Relaxed structures: SnC2O4

In SnC2O4, one C atom in 12 was replaced by B, Si or P. All runs used one cell of 42 atoms, in which the atoms and the lattice relaxed.

SnC2O4 (C2/c), relaxed in r2SCAN+rVV10:
{"group": "C2/c", "cell": {"a": 10.258, "b": 5.427, "c": 8.162, "beta": 124.79}, "sites": [["C", "8f", 0.1974, 0.2979, 0.0326], ["O", "8f", 0.0659, 0.1902, 0.9595], ["O", "8f", 0.2479, 0.4737, 0.1517], ["Sn", "4e", 0, 0.1245, 0.25]]}

B substituting for C in SnC2O4 (C2/c), 1 in 12, relaxed in r2SCAN+rVV10:
42
Lattice="-4.5834 0.1227 6.5723 5.5885 -0.0153 6.7691 4.9649 8.0686 0.179" pbc="T T T"
O 1.716 2.849 1.133
Sn 3.697 7.467 1.93
O 0.91 0.084 2.491
O 3.584 3.743 3.123
C 0.89 1.092 3.219
C -0.474 1.719 3.553
C 4.613 4.314 3.593
O 1.908 1.66 3.711
O -0.483 2.705 4.313
O 4.62 5.353 4.273
Sn 1.635 3.443 5.047
Sn 6.875 6.006 4.998
O 3.792 2.603 5.715
O 3.65 8.014 5.754
C 3.744 1.661 6.524
O 1.348 1.75 6.462
C -1.394 4.374 6.455
O 6.395 4.354 6.537
C 3.632 7.067 6.549
O 1.222 7.117 6.562
C 2.349 1.156 6.948
O -0.406 3.767 6.95
O 4.74 1.069 7.036
C 2.249 6.532 7.012
O 4.647 6.484 7.035
C 7.37 3.761 7.071
O 2.293 0.197 7.74
O 2.229 5.563 7.793
Sn -0.766 2.066 8.373
Sn 4.383 4.843 8.473
O 1.37 2.766 9.113
O 6.565 5.62 9.088
O 4.098 1.179 9.788
C 1.378 3.769 9.847
O 3.959 6.379 9.921
C 6.475 6.541 9.927
O 2.412 4.29 10.353
B 5.005 7.068 10.433
O 7.491 7.137 10.425
O 4.995 8.085 11.279
Sn 1.97 0.721 11.729
O 4.272 5.308 12.42

B substituting for C in SnC2O4 (C2/c), 1 in 12, relaxed in rVV10:
42
Lattice="-4.5767 0.1488 6.5045 5.7734 -0.0043 6.8337 5.0407 8.0791 0.2669" pbc="T T T"
O 1.752 2.748 1.108
Sn 3.821 7.396 1.986
O 6.003 8.081 2.87
O 3.681 3.781 3.178
C 0.938 1.073 3.267
C -0.429 1.763 3.506
C 4.727 4.36 3.63
O 1.978 7.123 3.711
O 1.97 1.64 3.761
O -0.441 2.826 4.183
O 4.74 5.462 4.236
Sn 1.699 3.54 5.089
Sn 7.009 6.108 5.108
O 3.915 2.726 5.84
O 3.789 8.152 5.893
O 1.459 1.769 6.543
C -1.355 4.425 6.456
C 3.881 1.712 6.579
C 3.771 7.128 6.611
O 1.334 7.161 6.627
O 6.583 4.349 6.673
O -0.344 3.787 6.902
C 2.486 1.147 6.976
O 4.905 1.1 7.041
C 2.376 6.548 7.036
O 4.805 6.507 7.042
C 7.584 3.738 7.171
O 2.444 0.115 7.691
O 2.357 5.513 7.751
Sn -0.663 2.006 8.38
Sn 4.566 4.796 8.534
O 1.493 2.706 9.251
O 6.806 5.544 9.256
O 4.316 1.215 9.818
C 1.503 3.786 9.899
O 4.173 6.447 9.961
C 6.722 6.526 10.044
O 2.552 4.324 10.386
B 5.234 7.134 10.468
O 0.188 0.145 10.97
Sn 2.167 0.844 11.711
O 4.489 5.445 12.561

Si substituting for C in SnC2O4 (C2/c), 1 in 12, relaxed in r2SCAN+rVV10:
42
Lattice="-4.6681 0.3392 6.5389 5.8714 -0.0236 6.8665 4.9586 7.8227 0.3998" pbc="T T T"
O 1.901 2.805 1.117
Sn 3.551 7.329 2.128
O 0.93 0.12 2.505
O 3.635 3.722 3.075
C 0.936 1.125 3.226
C -0.409 1.792 3.565
O 1.983 1.665 3.721
C 4.631 4.222 3.657
O 1.893 7.02 3.898
O -0.384 2.788 4.32
O 4.585 5.25 4.374
Sn 1.789 3.437 5.053
Sn 6.523 5.952 5.272
O 3.916 2.636 5.706
O 3.775 7.843 5.934
C -1.354 4.581 6.415
O 1.477 1.842 6.553
C 3.889 1.769 6.609
C 3.708 6.88 6.692
O 6.758 4.351 6.788
O 1.304 7.017 6.758
O -0.362 4.011 6.865
C 2.493 1.274 7.058
O 4.707 6.174 7.084
O 4.881 1.273 7.194
C 7.778 3.756 7.212
C 2.317 6.416 7.196
O 2.439 0.351 7.889
O 2.283 5.441 7.979
Sn -0.756 2.178 8.402
Sn 4.339 4.671 8.704
O 1.328 2.828 9.318
O 6.897 5.408 9.449
O 4.428 1.277 9.909
C 1.304 3.851 10.032
O 4.071 6.284 10.006
C 6.805 6.198 10.404
O 2.279 4.357 10.643
Si 5.116 6.572 11.174
Sn 2.254 0.904 11.807
O 5.238 8.019 11.791
O 4.523 5.518 12.425

Si substituting for C in SnC2O4 (C2/c), 1 in 12, relaxed in rVV10:
42
Lattice="-4.6355 0.3625 6.4981 6.0243 0.0233 6.9595 5.0374 7.9052 0.5018" pbc="T T T"
O 1.956 2.726 1.074
Sn 3.683 7.341 2.239
O 3.758 3.761 3.088
O 6 7.941 3.166
C 0.985 1.116 3.302
C -0.359 1.852 3.551
C 4.765 4.273 3.673
O 2.053 1.65 3.781
O 1.984 7.06 4.001
O -0.326 2.923 4.219
O 4.72 5.361 4.321
Sn 1.89 3.552 5.079
Sn 6.715 6.067 5.315
O 4.057 2.778 5.832
O 3.855 8.115 6.185
C -1.284 4.657 6.42
O 1.592 1.919 6.656
C 4.03 1.855 6.696
O -0.261 4.069 6.804
C 3.806 7.056 6.838
O 1.374 7.133 6.901
O 6.933 4.421 6.96
C 2.626 1.318 7.125
O 4.834 6.338 7.161
O 5.047 1.341 7.254
C 7.971 3.796 7.334
C 2.412 6.513 7.296
O 2.571 0.338 7.904
O 2.398 5.47 8.011
Sn -0.591 2.129 8.403
Sn 4.568 4.741 8.791
O 1.486 2.783 9.462
O 7.121 5.489 9.627
O 4.614 1.364 10.009
C 1.463 3.871 10.103
O 4.228 6.411 10.143
C 7.024 6.324 10.563
O 2.451 4.377 10.721
Si 5.317 6.757 11.285
Sn 2.392 1.068 11.89
O 5.413 8.236 11.859
O 4.719 5.732 12.607

P substituting for C in SnC2O4 (C2/c), 1 in 12, spin-polarized, relaxed in r2SCAN+rVV10:
42
Lattice="-4.6517 -0.2701 6.6338 5.6607 0.1175 6.8193 5.5166 8.2604 -0.0443" pbc="T T T"
O 2.075 2.821 0.903
Sn 4.426 7.536 1.627
O 1.064 0.166 2.25
C 1.025 1.084 3.087
O -1.366 0.88 3.194
O 3.89 3.647 3.226
O 2.037 1.702 3.536
C -0.36 1.511 3.633
C 4.886 4.308 3.657
O -0.399 2.438 4.459
O 4.834 5.253 4.457
Sn 1.749 3.369 5.018
Sn 7.018 6.188 5.038
O 4.094 8.02 5.771
O 3.838 2.786 5.993
O 1.481 1.55 6.325
O 1.696 6.918 6.263
O 6.741 4.407 6.376
C -1.209 4.19 6.458
C 4.067 7.015 6.505
C 3.83 1.754 6.692
C 2.706 6.367 6.785
C 2.489 1.044 6.895
C 7.753 3.917 6.947
O -0.19 3.704 7.027
O 5.075 6.481 7.048
O 4.836 1.256 7.274
O 2.68 5.349 7.506
O 2.469 0.032 7.622
Sn -0.475 1.849 8.28
Sn 4.737 4.713 8.395
O 1.662 2.67 8.943
O 7.034 5.666 9
C 6.993 6.681 9.708
C 1.621 3.61 9.76
O 4.3 6.364 9.785
P 5.327 7.501 9.973
O 2.624 4.247 10.191
O 7.978 7.26 10.268
O -0.104 -0.127 11.394
Sn 2.133 0.605 11.87
O 4.459 5.271 12.487

P substituting for C in SnC2O4 (C2/c), 1 in 12, spin-polarized, relaxed in rVV10:
42
Lattice="-4.587 -0.4009 6.5468 5.8166 0.0954 6.8911 5.6448 8.4501 -0.0551" pbc="T T T"
O 2.137 2.767 0.698
Sn 4.548 7.614 1.576
O 1.135 0.081 2.283
C 1.09 1.075 3.049
O -1.312 0.807 3.276
O 2.11 1.763 3.406
O 4.018 3.684 3.352
C -0.299 1.511 3.617
C 5.023 4.407 3.696
O -0.344 2.516 4.368
O 4.965 5.423 4.424
Sn 1.889 3.449 5.01
Sn 7.236 6.379 5.094
O 4.305 8.204 5.888
O 1.896 6.954 6.132
O 1.631 1.468 6.227
O 3.963 2.875 6.179
O 6.957 4.427 6.332
C -1.092 4.2 6.443
C 4.268 7.124 6.536
C 2.907 6.418 6.695
C 2.64 0.971 6.833
C 3.959 1.768 6.787
C 7.974 3.935 6.922
O -0.069 3.713 7.032
O 5.28 6.572 7.082
O 4.969 1.28 7.396
O 2.861 5.354 7.375
O 8.262 8.339 7.426
Sn -0.349 1.703 8.212
Sn 4.896 4.646 8.36
O 1.88 2.555 8.944
O 7.36 5.615 9.058
C 1.83 3.561 9.696
C 7.324 6.68 9.702
O 4.572 6.346 9.878
O 2.843 4.258 10.048
P 5.616 7.511 9.956
O 8.314 7.345 10.177
O 0.057 -0.183 11.345
Sn 2.377 0.572 11.888
O 4.738 5.349 12.641
